Crystal record: Tl2AuNiSn2 (Pna21)

The starting structure is that of AuTlSb (Pna21), with the Au on one of its sites replaced by Ni, and Sb replaced by Sn.

VASP relaxed the atoms and the lattice in PBE, with PBE PAW potentials (Ni_pv, Sn_d, Au, Tl_d), a 520 eV cutoff, Gaussian smearing of 0.1 eV and 4×2×5 k-points along the computed cell's own vectors. The spins are collinear and spin–orbit coupling is left out, so no moment has an orbital part. An atom's moment is the part within a sphere round it, so the atoms' moments needn't add up to the cell's.

Computing times, on virtual CPUs of a shared Intel Xeon server
Method | k-points | Work | Runs | Total CPU time
PBE (VASP) | 4×2×5 | 1 cell of 24 atoms, relaxed | 9 | 14 h
A total includes any relaxation, mostly from another method's geometry, and further runs for band edges, spin states, other properties or references, whose cells and meshes can differ.

The PBE formation energy is against the pure elements, each relaxed by the same method, and has no fitted corrections. In a test on known compounds, such values lay typically 0.05 eV per atom from measured enthalpies, and over 0.18 in one case of ten. It doesn't show whether the crystal is stable against other compounds.

The crystal is orthorhombic, Pna21 (No. 33), with a = 6.900 Å, b = 14.711 Å, c = 5.738 Å. These and the sites are of the conventional cell, and the computed one has 24 atoms.

Element | Site | Position | Spin moment in PBE (μB)
Ni | 4a | 0.0721, 0.1383, 0.0139 | 0.00
Sn | 4a | 0.0891, 0.5812, 0.4103 | 0.00
Sn | 4a | 0.2351, 0.2939, 0.1033 | 0.00
Au | 4a | 0.0274, 0.3947, 0.4430 | 0.00
Tl | 4a | 0.1207, 0.0083, 0.3494 | 0.00
Tl | 4a | 0.0076, 0.2031, 0.5815 | 0.00

Net spin moment of the 24-atom cell: PBE gives 0.00 μB
Formation energy: PBE gives −0.011 eV/atom
Volume: PBE gives 24.27 Å³ per atom

In PBE the state given has no atom with a moment of 0.1 μB or more, and no gap or one of under 0.1 eV. Its spins started with sizes of 1.5 μB on Ni. The crystal was first relaxed from a start with parallel spins, and two other patterns of signs were then tried at that geometry. Both ended with much the same moments as the first. An order that wasn't tried may lie lower. The relaxation kept the symmetry of the atoms and their starting spins. Any distortions of under 0.02 Å were then averaged out.